Relaxed structures: Nb2MoS2Se4

A uniaxial stress strained Nb2MoS2Se4 along [11-20]. Positive strain is tensile. Indices refer to the conventional cell of the ordered crystal (P3m1). The atoms and the rest of the lattice relaxed, so that the only stress is the imposed one.

Nb2MoS2Se4 (P3m1), unstable to distortion according to a learned potential, relaxed in r2SCAN+D3(BJ) (GPAW):
{"group": "P3m1", "cell": {"a": 3.356, "c": 19.53}, "sites": [["Mo", "1a", 0, 0, 0.6527], ["Nb", "1a", 0, 0, 0.9996], ["Nb", "1b", "1/3", "2/3", 0.3325], ["S", "1b", "1/3", "2/3", 0.5758], ["S", "1b", "1/3", "2/3", 0.7294], ["Se", "1a", 0, 0, 0.2458], ["Se", "1a", 0, 0, 0.4193], ["Se", "1b", "1/3", "2/3", 0.0864], ["Se", "1b", "1/3", "2/3", 0.9128]]}

Nb2MoS2Se4 (P3m1), -1.2% uniaxial strain along [11-20], relaxed in rev-vdW-DF2 (VASP):
{"group": "Cm", "cell": {"a": 5.821, "b": 3.309, "c": 19.617, "beta": 90.03}, "sites": [["Mo", "2a", 0.5, 0.5, 0.3477], ["Nb", "2a", 0.1664, 0.5, 0.6673], ["Nb", "2a", 0.4999, 0.5, 0.0002], ["S", "2a", 0.1672, 0.5, 0.2705], ["S", "2a", 0.1675, 0.5, 0.4251], ["Se", "2a", 0.1678, 0.5, 0.9123], ["Se", "2a", 0.1682, 0.5, 0.0883], ["Se", "2a", 0.4981, 0.5, 0.5793], ["Se", "2a", 0.4984, 0.5, 0.7552]]}

Nb2MoS2Se4 (P3m1), +1.2% uniaxial strain along [11-20], relaxed in rev-vdW-DF2 (VASP):
{"group": "Cm", "cell": {"a": 5.778, "b": 3.389, "c": 19.552, "beta": 90.01}, "sites": [["Mo", "2a", 0.0001, 0, 0.3476], ["Nb", "2a", 0.3328, 0, 0.6674], ["Nb", "2a", 0.4999, 0.5, 0.0003], ["S", "2a", 0.3341, 0, 0.2705], ["S", "2a", 0.3342, 0, 0.4248], ["Se", "2a", 0.3346, 0, 0.9126], ["Se", "2a", 0.3348, 0, 0.088], ["Se", "2a", 0.498, 0.5, 0.5797], ["Se", "2a", 0.4981, 0.5, 0.7551]]}

Nb2MoS2Se4 (P3m1), +2.4% uniaxial strain along [11-20], relaxed in rev-vdW-DF2 (VASP):
{"group": "Cm", "cell": {"a": 5.754, "b": 3.429, "c": 19.529, "beta": 90.3}, "sites": [["Mo", "2a", 0.498, 0.5, 0.3474], ["Nb", "2a", 0.0044, 0, 0.0005], ["Nb", "2a", 0.3299, 0, 0.6673], ["S", "2a", 0.3315, 0, 0.2705], ["S", "2a", 0.3342, 0, 0.4246], ["Se", "2a", 0.3387, 0, 0.913], ["Se", "2a", 0.3423, 0, 0.0881], ["Se", "2a", 0.4922, 0.5, 0.5797], ["Se", "2a", 0.4954, 0.5, 0.7548]]}

Nb2MoS2Se4 (P3m1), +2.4% uniaxial strain along [11-20], other dimensions held, relaxed in rev-vdW-DF2 (VASP):
{"group": "Cm", "cell": {"a": 5.8, "b": 3.429, "c": 19.585, "beta": 90.0}, "sites": [["Mo", "2a", 0.0009, 0, 0.6523], ["Nb", "2a", 0.0001, 0, 0.9999], ["Nb", "2a", 0.3316, 0, 0.3325], ["S", "2a", 0.3353, 0, 0.5755], ["S", "2a", 0.3353, 0, 0.729], ["Se", "2a", 0.3354, 0, 0.087], ["Se", "2a", 0.3356, 0, 0.9128], ["Se", "2a", 0.4962, 0.5, 0.4196], ["Se", "2a", 0.4963, 0.5, 0.2454]]}
